Relaxed structures: Hf5Zn3

In Hf5Zn3, every Zn atom was replaced by Ga, Ag or Cd. Each began in the structure of Hf5Zn3, and the atoms and the lattice relaxed within its symmetry.

Hf5Zn3 (P4/mmm), relaxed in N12 (VASP):
{"group": "P4/mmm", "cell": {"a": 3.22, "c": 14.42}, "sites": [["Hf", "1a", 0, 0, 0], ["Hf", "2g", 0, 0, 0.2379], ["Hf", "2h", 0.5, 0.5, 0.3779], ["Zn", "1b", 0, 0, 0.5], ["Zn", "2h", 0.5, 0.5, 0.1171]]}

Hf5Ga3 (P4/mmm), relaxed in PBEsol (VASP):
{"group": "P4/mmm", "cell": {"a": 3.381, "c": 13.176}, "sites": [["Ga", "1b", 0, 0, 0.5], ["Ga", "2h", 0.5, 0.5, 0.1212], ["Hf", "1a", 0, 0, 0], ["Hf", "2g", 0, 0, 0.2372], ["Hf", "2h", 0.5, 0.5, 0.3768]]}

Hf5Ga3 (P4/mmm), relaxed in N12 (VASP):
{"group": "P4/mmm", "cell": {"a": 3.351, "c": 13.432}, "sites": [["Ga", "1b", 0, 0, 0.5], ["Ga", "2h", 0.5, 0.5, 0.121], ["Hf", "1a", 0, 0, 0], ["Hf", "2g", 0, 0, 0.2384], ["Hf", "2h", 0.5, 0.5, 0.3772]]}

Hf5Ag3 (P4/mmm), relaxed in N12 (VASP):
{"group": "P4/mmm", "cell": {"a": 3.143, "c": 16.029}, "sites": [["Ag", "1b", 0, 0, 0.5], ["Ag", "2h", 0.5, 0.5, 0.1226], ["Hf", "1a", 0, 0, 0], ["Hf", "2g", 0, 0, 0.2484], ["Hf", "2h", 0.5, 0.5, 0.3751]]}

Hf5Cd3 (P4/mmm), relaxed in PBEsol (VASP):
{"group": "P4/mmm", "cell": {"a": 3.058, "c": 17.721}, "sites": [["Cd", "1b", 0, 0, 0.5], ["Cd", "2h", 0.5, 0.5, 0.1219], ["Hf", "1a", 0, 0, 0], ["Hf", "2g", 0, 0, 0.2507], ["Hf", "2h", 0.5, 0.5, 0.3703]]}

Hf5Cd3 (P4/mmm), relaxed in N12 (VASP):
{"group": "P4/mmm", "cell": {"a": 3.062, "c": 17.93}, "sites": [["Cd", "1b", 0, 0, 0.5], ["Cd", "2h", 0.5, 0.5, 0.1219], ["Hf", "1a", 0, 0, 0], ["Hf", "2g", 0, 0, 0.251], ["Hf", "2h", 0.5, 0.5, 0.3685]]}

Hf5Ag3 (P4/mmm), held on the lattice of Hf5Zn3, relaxed in r2SCAN (VASP):
{"group": "P4/mmm", "cell": {"a": 3.228, "c": 14.553}, "sites": [["Ag", "1b", 0, 0, 0.5], ["Ag", "2h", 0.5, 0.5, 0.122], ["Hf", "1a", 0, 0, 0], ["Hf", "2g", 0, 0, 0.2447], ["Hf", "2h", 0.5, 0.5, 0.3764]]}

Hf5Ag3 (P4/mmm), held on the lattice of Hf5Zn3, relaxed in PBEsol (VASP):
{"group": "P4/mmm", "cell": {"a": 3.194, "c": 14.554}, "sites": [["Ag", "1b", 0, 0, 0.5], ["Ag", "2h", 0.5, 0.5, 0.1226], ["Hf", "1a", 0, 0, 0], ["Hf", "2g", 0, 0, 0.2448], ["Hf", "2h", 0.5, 0.5, 0.3767]]}

Hf5Ag3 (P4/mmm), held on the lattice of Hf5Zn3, relaxed in N12 (VASP):
{"group": "P4/mmm", "cell": {"a": 3.219, "c": 14.426}, "sites": [["Ag", "1b", 0, 0, 0.5], ["Ag", "2h", 0.5, 0.5, 0.1221], ["Hf", "1a", 0, 0, 0], ["Hf", "2g", 0, 0, 0.245], ["Hf", "2h", 0.5, 0.5, 0.3761]]}
